Relaxed structures: BeB2C2

One point defect at a time was put into BeB2C2: B-on-C antisite (site 1 of 3); Li interstitial. The perfect cell has 40 atoms. Its lattice was held, and the atoms relaxed.

BeB2C2 (Pmmn), relaxed in r2SCAN:
{"group": "Pmmn", "origin": 2, "cell": {"a": 5.415, "b": 6.134, "c": 4.683}, "sites": [["B", "2a", 0.25, 0.25, 0.4795], ["B", "2b", 0.25, 0.75, 0.4981], ["B", "4f", 0.0016, 0.75, 0.0072], ["Be", "4e", 0.25, 0.0465, 0.818], ["C", "2a", 0.25, 0.25, 0.1451], ["C", "2b", 0.25, 0.75, 0.8331], ["C", "4f", 0.0071, 0.25, 0.6614]]}

BeB2C2 (Pmmn), relaxed in PBEsol:
{"group": "Pmmn", "origin": 2, "cell": {"a": 5.416, "b": 6.073, "c": 4.685}, "sites": [["B", "2a", 0.25, 0.25, 0.4778], ["B", "2b", 0.25, 0.75, 0.4996], ["B", "4f", 0.0022, 0.75, 0.0086], ["Be", "4e", 0.25, 0.0468, 0.8169], ["C", "2a", 0.25, 0.25, 0.1439], ["C", "2b", 0.25, 0.75, 0.8344], ["C", "4f", 0.0069, 0.25, 0.6597]]}

BeB2C2 (Pmmn), relaxed in r2SCAN+rVV10:
{"group": "Pmmn", "origin": 2, "cell": {"a": 5.413, "b": 6.112, "c": 4.682}, "sites": [["B", "2a", 0.25, 0.25, 0.4793], ["B", "2b", 0.25, 0.75, 0.4979], ["B", "4f", 0.0018, 0.75, 0.0071], ["Be", "4e", 0.25, 0.0463, 0.8179], ["C", "2a", 0.25, 0.25, 0.1452], ["C", "2b", 0.25, 0.75, 0.833], ["C", "4f", 0.007, 0.25, 0.6614]]}

A neutral B-on-C antisite (site 1 of 3) in BeB2C2 (Pmmn), 40-atom cell, relaxed in r2SCAN:
{"group": "Fmm2", "cell": {"a": 10.829, "b": 12.268, "c": 9.367}, "sites": [["B", "4a", 0, 0, 0.2527], ["B", "4a", 0, 0, 0.4237], ["B", "4a", 0, 0, 0.7631], ["B", "8b", 0.25, 0.25, 0.239], ["B", "8c", 0, 0.2497, 0.7503], ["B", "8d", 0.1264, 0, 0.0031], ["B", "8d", 0.1295, 0, 0.5132], ["B", "8d", 0.248, 0, 0.2519], ["B", "16e", 0.124, 0.2495, 0.9957], ["Be", "8c", 0, 0.1021, 0.5916], ["Be", "8c", 0, 0.103, 0.0889], ["Be", "16e", 0.2479, 0.1491, 0.4082], ["C", "4a", 0, 0, 0.9277], ["C", "8b", 0.25, 0.25, 0.0717], ["C", "8c", 0, 0.2493, 0.083], ["C", "8d", 0.1221, 0, 0.6739], ["C", "8d", 0.1224, 0, 0.1656], ["C", "8d", 0.2492, 0, 0.4165], ["C", "16e", 0.1286, 0.2495, 0.83]]}

A neutral B-on-C antisite (site 1 of 3) in BeB2C2 (Pmmn), 40-atom cell, relaxed in PBEsol:
{"group": "Fmm2", "cell": {"a": 10.833, "b": 12.146, "c": 9.369}, "sites": [["B", "4a", 0, 0, 0.2536], ["B", "4a", 0, 0, 0.4247], ["B", "4a", 0, 0, 0.7642], ["B", "8b", 0.25, 0.25, 0.2378], ["B", "8c", 0, 0.2496, 0.7491], ["B", "8d", 0.1267, 0, 0.0038], ["B", "8d", 0.1299, 0, 0.5139], ["B", "8d", 0.2481, 0, 0.2527], ["B", "16e", 0.1238, 0.2496, 0.9946], ["Be", "8c", 0, 0.1019, 0.5933], ["Be", "8c", 0, 0.1028, 0.0895], ["Be", "16e", 0.248, 0.149, 0.4075], ["C", "4a", 0, 0, 0.9286], ["C", "8b", 0.25, 0.25, 0.0708], ["C", "8c", 0, 0.2495, 0.0821], ["C", "8d", 0.1223, 0, 0.675], ["C", "8d", 0.1226, 0, 0.1666], ["C", "8d", 0.2491, 0, 0.4175], ["C", "16e", 0.1285, 0.2495, 0.829]]}

A neutral B-on-C antisite (site 1 of 3) in BeB2C2 (Pmmn), 40-atom cell, relaxed in r2SCAN+rVV10:
{"group": "Fmm2", "cell": {"a": 10.826, "b": 12.224, "c": 9.365}, "sites": [["B", "4a", 0, 0, 0.2528], ["B", "4a", 0, 0, 0.4237], ["B", "4a", 0, 0, 0.7632], ["B", "8b", 0.25, 0.25, 0.2389], ["B", "8c", 0, 0.2496, 0.7503], ["B", "8d", 0.1264, 0, 0.003], ["B", "8d", 0.1295, 0, 0.5132], ["B", "8d", 0.248, 0, 0.2518], ["B", "16e", 0.124, 0.2495, 0.9956], ["Be", "8c", 0, 0.1022, 0.5917], ["Be", "8c", 0, 0.1031, 0.0889], ["Be", "16e", 0.2479, 0.1489, 0.4081], ["C", "4a", 0, 0, 0.9277], ["C", "8b", 0.25, 0.25, 0.0717], ["C", "8c", 0, 0.2493, 0.083], ["C", "8d", 0.1221, 0, 0.6739], ["C", "8d", 0.1225, 0, 0.1656], ["C", "8d", 0.2491, 0, 0.4165], ["C", "16e", 0.1286, 0.2494, 0.83]]}

A neutral Li interstitial in BeB2C2 (Pmmn), 40-atom cell, relaxed in r2SCAN:
41
Lattice="-5.4147 0 -4.6834 5.4147 0 -4.6834 0 -6.134 -4.6834" pbc="T T T"
Be 2.707 -4.314 -10.265
C -2.707 -6.109 -10.115
B -1.347 -3.055 -9.432
B 1.342 -3.065 -9.427
C 2.707 -3.032 -8.719
C -2.707 -2.944 -8.702
C -0.004 -3.083 -8.613
Be 0.036 -4.892 -8.499
Be -0.011 -1.277 -8.496
Li -2.707 -4.832 -8.32
C -1.317 -0.006 -7.75
C 1.319 -0.064 -7.748
B 2.707 -2.997 -7.171
B -2.707 -2.96 -7.13
B 0 -3.067 -7.036
B 2.707 -0.142 -6.966
B -2.707 -0.008 -7.018
B -0.003 -0.021 -6.899
C 1.39 -3.061 -6.302
C 4.025 -3.061 -6.302
C -4.03 -3.049 -6.291
C -1.385 -3.049 -6.291
Be 2.707 -4.314 -5.796
Be -2.707 -1.797 -5.535
Be 2.707 -1.816 -5.547
C 2.707 -0.016 -5.421
C 0.009 -0.02 -5.338
B -1.342 -3.065 -4.743
B 1.347 -3.055 -4.748
B -4.07 -0.042 -4.629
B -1.344 -0.042 -4.629
B 1.366 -0.019 -4.618
B 4.048 -0.019 -4.618
C 0.004 -3.083 -3.929
Be -0.036 -4.892 -3.815
Be 0.011 -1.277 -3.813
C -1.319 -0.064 -3.064
C 1.317 -0.006 -3.067
B 0 -3.067 -2.353
B 0.003 -0.021 -2.216
C -0.009 -0.02 -0.654

A neutral Li interstitial in BeB2C2 (Pmmn), 40-atom cell, relaxed in PBEsol:
41
Lattice="-5.4164 0 -4.6845 5.4164 0 -4.6845 0 -6.0731 -4.6845" pbc="T T T"
Be 2.708 -4.268 -10.277
C -2.708 -6.048 -10.11
B -1.345 -3.022 -9.442
B 1.339 -3.036 -9.437
C 2.708 -3.006 -8.729
C -2.708 -2.906 -8.712
C -0.004 -3.054 -8.623
Be 0.028 -4.847 -8.492
Be -0.016 -1.264 -8.491
Li -2.708 -4.786 -8.322
C 1.32 -0.07 -7.742
C -1.319 -0.002 -7.744
B 2.708 -2.966 -7.181
B -2.708 -2.921 -7.141
B 0 -3.036 -7.047
B 2.708 -0.149 -6.962
B -2.708 -0.004 -7.012
B -0.003 -0.023 -6.893
C -4.032 -3.016 -6.301
C -1.384 -3.016 -6.301
C 1.389 -3.029 -6.313
C 4.027 -3.029 -6.313
Be 2.708 -4.264 -5.787
Be 2.708 -1.798 -5.554
Be -2.708 -1.78 -5.539
C 2.708 -0.012 -5.416
C 0.01 -0.021 -5.333
B -1.339 -3.036 -4.752
B 1.345 -3.022 -4.758
B -4.069 -0.048 -4.624
B -1.347 -0.048 -4.624
B 1.369 -0.016 -4.612
B 4.047 -0.016 -4.612
C 0.004 -3.054 -3.938
Be -0.028 -4.847 -3.808
Be 0.016 -1.264 -3.806
C -1.32 -0.07 -3.058
C 1.319 -0.002 -3.06
B 0 -3.036 -2.362
B 0.003 -0.023 -2.208
C -0.01 -0.021 -0.649

A neutral Li interstitial in BeB2C2 (Pmmn), 40-atom cell, relaxed in r2SCAN+rVV10:
41
Lattice="-5.4128 0 -4.6823 5.4128 0 -4.6823 0 -6.1122 -4.6823" pbc="T T T"
Be 2.706 -4.3 -10.265
C -2.706 -6.087 -10.113
B 1.341 -3.054 -9.424
B -1.346 -3.043 -9.429
C 2.706 -3.021 -8.717
C -2.706 -2.929 -8.7
C -0.004 -3.072 -8.61
Be 0.035 -4.874 -8.496
Be -0.012 -1.274 -8.494
Li -2.706 -4.814 -8.318
C 1.319 -0.066 -7.746
C -1.317 -0.006 -7.748
B 2.706 -2.985 -7.17
B -2.706 -2.946 -7.129
B 0 -3.056 -7.034
B 2.706 -0.144 -6.965
B -2.706 -0.009 -7.017
B -0.003 -0.022 -6.897
C -4.029 -3.037 -6.289
C -1.384 -3.037 -6.289
C 1.389 -3.05 -6.3
C 4.024 -3.05 -6.3
Be 2.706 -4.3 -5.795
Be -2.706 -1.79 -5.533
Be 2.706 -1.808 -5.545
C 2.706 -0.015 -5.42
C 0.009 -0.02 -5.337
B -1.341 -3.054 -4.742
B 1.346 -3.043 -4.747
B -4.069 -0.043 -4.629
B -1.344 -0.043 -4.629
B 1.366 -0.018 -4.617
B 4.046 -0.018 -4.617
C 0.004 -3.072 -3.928
Be -0.035 -4.874 -3.813
Be 0.012 -1.274 -3.811
C -1.319 -0.066 -3.063
C 1.317 -0.006 -3.066
B 0 -3.056 -2.352
B 0.003 -0.022 -2.215
C -0.009 -0.02 -0.654
